Relaxed structures: PtTe2

In a sheet of PtTe2, every Pt atom was replaced by Ti, V or Ta. Each began in the structure of PtTe2, and the atoms and the in-plane lattice relaxed within its symmetry.

A sheet of TaTe2, relaxed in PBEsol (GPAW) (doubtful):
3
Lattice="3.6055 0 0 -1.8027 3.1224 0 0 0 15.8099" pbc="T T F"
Te 0 2.082 6.067
Ta 0 0 7.905
Te 1.803 1.041 9.743

A sheet of TaTe2, held on the lattice of PtTe2, relaxed in PBEsol (GPAW):
3
Lattice="3.9615 0 0 -1.9807 3.4307 0 0 0 15.8313" pbc="T T F"
Te 0 2.287 6.241
Ta 0 0 7.916
Te 1.981 1.144 9.59
